Computed properties of Hf3TiRh2 (P4mm)

Hf3TiRh2 was derived from Hf3ZrRh2 (P4mm) by replacing Zr by Ti.

Method
Structure relaxed by r2SCAN in our DFT code. Also run on that structure: LDA+SOC (GPAW). Relaxed separately: the hybrid HSE06 (our DFT code) and PBEsol (our DFT code).

Computing times, on virtual CPUs of a shared AMD EPYC server
Method | k-points | One run
r2SCAN (our DFT code) | 11×11×4 | 77 s on 1 CPU
r2SCAN (VASP) | 11×11×4 | not given
PBEsol (our DFT code) | 11×11×4 | 54 s on 1 CPU
LDA+SOC (GPAW) | 11×11×4 | not given
SCAN (VASP) | 11×11×4 | not given
TASK (VASP) | 11×11×4 | not given
HSE06 (our DFT code) | 9×9×3 | 54 s on 4 CPUs
One run is the wall time to compute the 6-atom cell from scratch, at fixed geometry with those k-points, plus any analysis of its bands, orbitals and charges, which differs between methods.

HSE06 tends to make a metal's bands too wide and its moments too large, so a GGA is often nearer to measurement. The density of states is a broadened average over interpolated bands, and can be 20% or more from the value at the Fermi level itself.

Structure
data_Hf3TiRh2
_symmetry_space_group_name_H-M 'P4mm'
_symmetry_Int_Tables_number 99
_cell_length_a 3.196
_cell_length_b 3.196
_cell_length_c 10.423
_cell_angle_alpha 90
_cell_angle_beta 90
_cell_angle_gamma 90
loop_
_atom_site_label
_atom_site_fract_x
_atom_site_fract_y
_atom_site_fract_z
Ti1 0.5 0.5 0.81
Rh1 0 0 0.6656
Rh2 0.5 0.5 0.1456
Hf1 0 0 0.9875
Hf2 0 0 0.308
Hf3 0.5 0.5 0.5032

Properties
Formation energy (eV/atom): r2SCAN gives −0.631, HSE06 gives −0.705, PBEsol gives −0.593
Volume per atom (Å³): r2SCAN gives 17.75, HSE06 gives 17.78, PBEsol gives 17.35
Bulk modulus (GPa): HSE06 gives 160, PBEsol gives 163
Density of states at E_F (states/eV per atom): r2SCAN gives 0.66, HSE06 gives 0.41, PBEsol gives 0.70, LDA+SOC gives 0.73
Shear modulus (GPa): HSE06 gives 72, PBEsol gives 67
Debye temperature from elasticity (K): HSE06 gives 310, PBEsol gives 298
Highest phonon at Γ (cm⁻¹): r2SCAN gives 264, HSE06 gives 271, PBEsol gives 264

It has no band gap in r2SCAN, and the states at the Fermi level are mainly Hf d and Rh d. It has none in HSE06 either.

Stability
At 0 K, r2SCAN finds no imaginary vibration at the zone centre.